Relaxed structures: W3MoO12

In W3MoO12, every Mo atom was replaced by Cr or Re. Each began in the structure of W3MoO12, and the atoms and the lattice relaxed within its symmetry.

W3MoO12 (Cm), relaxed in PBEsol (VASP):
{"group": "Cm", "cell": {"a": 10.727, "b": 10.737, "c": 3.877, "beta": 90.02}, "sites": [["Mo", "2a", 0.2712, 0.5, 0.0633], ["O", "2a", 0.244, 0, 0.51], ["O", "2a", 0.2554, 0.5, 0.509], ["O", "4b", 0.1206, 0.1272, 0.0024], ["O", "4b", 0.1272, 0.379, 0.9941], ["O", "4b", 0.3715, 0.1224, 0.9963], ["O", "4b", 0.377, 0.3733, 0.0049], ["O", "4b", 0.4994, 0.2449, 0.4878], ["W", "2a", 0.2336, 0, 0.0499], ["W", "4b", 0.0021, 0.2684, 0.9484]]}

W3MoO12 (Cm), relaxed in LDA (SIESTA):
{"group": "Cm", "cell": {"a": 10.644, "b": 10.651, "c": 3.845, "beta": 90.04}, "sites": [["Mo", "2a", 0.2697, 0.5, 0.0627], ["O", "2a", 0.2437, 0, 0.5138], ["O", "2a", 0.2557, 0.5, 0.5157], ["O", "4b", 0.1204, 0.1277, 0.0016], ["O", "4b", 0.1278, 0.3792, 0.9955], ["O", "4b", 0.3711, 0.122, 0.9963], ["O", "4b", 0.3779, 0.3722, 0.0046], ["O", "4b", 0.4994, 0.2444, 0.4836], ["W", "2a", 0.2341, 0, 0.0508], ["W", "4b", 0.0018, 0.2676, 0.9469]]}

W3CrO12 (Cm), relaxed in PBEsol (VASP):
{"group": "Cm", "cell": {"a": 10.654, "b": 10.69, "c": 3.828, "beta": 90.38}, "sites": [["Cr", "2a", 0.2778, 0.5, 0.9247], ["O", "2a", 0.2439, 0, 0.5136], ["O", "2a", 0.2562, 0.5, 0.5122], ["O", "4b", 0.1183, 0.1262, 0.0194], ["O", "4b", 0.1288, 0.3821, 0.0045], ["O", "4b", 0.3699, 0.1246, 0.0194], ["O", "4b", 0.3699, 0.3794, 0.9991], ["O", "4b", 0.4976, 0.247, 0.508], ["W", "2a", 0.2374, 0, 0.9838], ["W", "4b", 0.0079, 0.2697, 0.9824]]}

W3CrO12 (Cm), relaxed in LDA (SIESTA):
{"group": "Cm", "cell": {"a": 10.558, "b": 10.593, "c": 3.792, "beta": 90.33}, "sites": [["Cr", "2a", 0.2772, 0.5, 0.9242], ["O", "2a", 0.2433, 0, 0.5109], ["O", "2a", 0.2564, 0.5, 0.5072], ["O", "4b", 0.1175, 0.1264, 0.0205], ["O", "4b", 0.1299, 0.383, 0.0047], ["O", "4b", 0.3689, 0.1247, 0.0206], ["O", "4b", 0.3706, 0.3785, 0.9984], ["O", "4b", 0.4972, 0.2464, 0.5069], ["W", "2a", 0.2383, 0, 0.9842], ["W", "4b", 0.0083, 0.2692, 0.9856]]}

W3ReO12 (Cm), relaxed in PBEsol (VASP):
{"group": "Cm", "cell": {"a": 10.722, "b": 10.725, "c": 3.823, "beta": 90.01}, "sites": [["O", "2a", 0.2461, 0.5, 0.5013], ["O", "2a", 0.2501, 0, 0.4824], ["O", "4b", 0.1249, 0.3748, 0.0053], ["O", "4b", 0.1259, 0.124, 0.9966], ["O", "4b", 0.3725, 0.3776, 0.0055], ["O", "4b", 0.3763, 0.126, 0.9931], ["O", "4b", 0.4982, 0.252, 0.5087], ["Re", "2a", 0.2451, 0.5, 0.9848], ["W", "2a", 0.2594, 0, 0.95], ["W", "4b", 0.0018, 0.2427, 0.0316]]}
